Relaxed structures: HfGe2Si3N8

Biaxial strain was applied to HfGe2Si3N8 in the (001) plane. Positive strain is tensile. Indices refer to the conventional cell of the ordered crystal (C2). The atoms and the rest of the lattice relaxed, so that the only stress is the imposed one.

HfGe2Si3N8 (C2), -1% biaxial strain in the (001) plane, relaxed in r2SCAN (VASP):
{"group": "C2", "cell": {"a": 9.455, "b": 6.57, "c": 6.511, "beta": 132.01}, "sites": [["Ge", "4c", 0.1063, 0.4958, 0.8684], ["Hf", "2a", 0, 0.929, 0], ["N", "4c", 0.0397, 0.2497, 0.3014], ["N", "4c", 0.0453, 0.7211, 0.2609], ["N", "4c", 0.2105, 0.9697, 0.7359], ["N", "4c", 0.2342, 0.5407, 0.7592], ["Si", "2b", 0, 0.1152, 0.5], ["Si", "4c", 0.2319, 0.7509, 0.6057]]}

HfGe2Si3N8 (C2), -1% biaxial strain in the (001) plane, relaxed in PBEsol (VASP):
{"group": "C2", "cell": {"a": 9.457, "b": 6.559, "c": 6.493, "beta": 131.83}, "sites": [["Ge", "4c", 0.1059, 0.4959, 0.8689], ["Hf", "2a", 0, 0.9333, 0], ["N", "4c", 0.0385, 0.2481, 0.2978], ["N", "4c", 0.0443, 0.7222, 0.258], ["N", "4c", 0.2113, 0.9706, 0.7362], ["N", "4c", 0.2318, 0.5383, 0.7551], ["Si", "2b", 0, 0.1148, 0.5], ["Si", "4c", 0.2313, 0.751, 0.6039]]}

HfGe2Si3N8 (C2), -2% biaxial strain in the (001) plane, relaxed in r2SCAN (VASP):
{"group": "C2", "cell": {"a": 9.359, "b": 6.504, "c": 6.488, "beta": 131.47}, "sites": [["Ge", "4c", 0.1062, 0.4958, 0.8705], ["Hf", "2a", 0, 0.9331, 0], ["N", "4c", 0.039, 0.248, 0.2982], ["N", "4c", 0.0461, 0.7223, 0.2604], ["N", "4c", 0.2103, 0.9705, 0.7358], ["N", "4c", 0.2312, 0.5384, 0.7548], ["Si", "2b", 0, 0.116, 0.5], ["Si", "4c", 0.2303, 0.7506, 0.6033]]}

HfGe2Si3N8 (C2), -2% biaxial strain in the (001) plane, relaxed in PBEsol (VASP):
{"group": "C2", "cell": {"a": 9.362, "b": 6.493, "c": 6.473, "beta": 131.3}, "sites": [["Ge", "4c", 0.1059, 0.4957, 0.8711], ["Hf", "2a", 0, 0.9371, 0], ["N", "4c", 0.0379, 0.2464, 0.2946], ["N", "4c", 0.0449, 0.7233, 0.2576], ["N", "4c", 0.2111, 0.9715, 0.736], ["N", "4c", 0.2289, 0.5359, 0.7508], ["Si", "2b", 0, 0.1159, 0.5], ["Si", "4c", 0.2296, 0.7506, 0.6015]]}

HfGe2Si3N8 (C2), -3% biaxial strain in the (001) plane, relaxed in r2SCAN (VASP):
{"group": "C2", "cell": {"a": 9.264, "b": 6.438, "c": 6.467, "beta": 130.94}, "sites": [["Ge", "4c", 0.1062, 0.4957, 0.8727], ["Hf", "2a", 0, 0.9368, 0], ["N", "4c", 0.0384, 0.2464, 0.2952], ["N", "4c", 0.0467, 0.7233, 0.26], ["N", "4c", 0.21, 0.9714, 0.7356], ["N", "4c", 0.2284, 0.536, 0.7507], ["Si", "2b", 0, 0.117, 0.5], ["Si", "4c", 0.2287, 0.7502, 0.6011]]}

HfGe2Si3N8 (C2), -3% biaxial strain in the (001) plane, relaxed in PBEsol (VASP):
{"group": "C2", "cell": {"a": 9.266, "b": 6.426, "c": 6.456, "beta": 130.79}, "sites": [["Ge", "4c", 0.1061, 0.4956, 0.8736], ["Hf", "2a", 0, 0.9405, 0], ["N", "4c", 0.0373, 0.245, 0.2917], ["N", "4c", 0.0455, 0.7244, 0.2572], ["N", "4c", 0.2108, 0.9724, 0.7358], ["N", "4c", 0.2262, 0.5334, 0.7467], ["Si", "2b", 0, 0.1173, 0.5], ["Si", "4c", 0.228, 0.7503, 0.5992]]}

HfGe2Si3N8 (C2), -3% biaxial strain in the (001) plane, other dimensions held, relaxed in r2SCAN (VASP):
{"group": "C2", "cell": {"a": 9.264, "b": 6.438, "c": 6.449, "beta": 131.71}, "sites": [["Ge", "4c", 0.1058, 0.4954, 0.8715], ["Hf", "2a", 0, 0.9375, 0], ["N", "4c", 0.0374, 0.2455, 0.2937], ["N", "4c", 0.0445, 0.7242, 0.2575], ["N", "4c", 0.2113, 0.9715, 0.7361], ["N", "4c", 0.2257, 0.5354, 0.7466], ["Si", "2b", 0, 0.1173, 0.5], ["Si", "4c", 0.2289, 0.7506, 0.6017]]}

HfGe2Si3N8 (C2), -3% biaxial strain in the (001) plane, other dimensions held, relaxed in PBEsol (VASP):
{"group": "C2", "cell": {"a": 9.266, "b": 6.426, "c": 6.428, "beta": 131.51}, "sites": [["Ge", "4c", 0.1057, 0.4953, 0.872], ["Hf", "2a", 0, 0.9416, 0], ["N", "4c", 0.0362, 0.244, 0.2898], ["N", "4c", 0.0429, 0.7254, 0.2545], ["N", "4c", 0.2122, 0.9727, 0.7362], ["N", "4c", 0.2234, 0.5324, 0.742], ["Si", "2b", 0, 0.1175, 0.5], ["Si", "4c", 0.2283, 0.7506, 0.5997]]}
